Relaxed structures: GeS

Biaxial strain was applied to GeS in the (0001) plane. Positive strain is tensile. The atoms and the rest of the lattice relaxed, so that the only stress is the imposed one.

GeS (R3m), -1.5% biaxial strain in the (0001) plane, relaxed in PBEsol (GPAW) (doubtful):
{"group": "R3m", "cell": {"a": 3.702, "c": 9.554}, "sites": [["Ge", "3a", 0, 0, 0.0009], ["S", "3a", 0, 0, 0.4781]]}

GeS (R3m), -3% biaxial strain in the (0001) plane, relaxed in PBEsol (GPAW) (doubtful):
{"group": "R3m", "cell": {"a": 3.646, "c": 9.695}, "sites": [["Ge", "3a", 0, 0, 0.0014], ["S", "3a", 0, 0, 0.4776]]}

GeS (R3m), -4.5% biaxial strain in the (0001) plane, relaxed in PBEsol (GPAW) (doubtful):
{"group": "R3m", "cell": {"a": 3.59, "c": 9.939}, "sites": [["Ge", "3a", 0, 0, 0.002], ["S", "3a", 0, 0, 0.477]]}

GeS (R3m), -4.5% biaxial strain in the (0001) plane, other dimensions held, relaxed in PBEsol (GPAW) (doubtful):
{"group": "R3m", "cell": {"a": 3.59, "c": 9.398}, "sites": [["Ge", "3a", 0, 0, 0.9949], ["S", "3a", 0, 0, 0.4841]]}
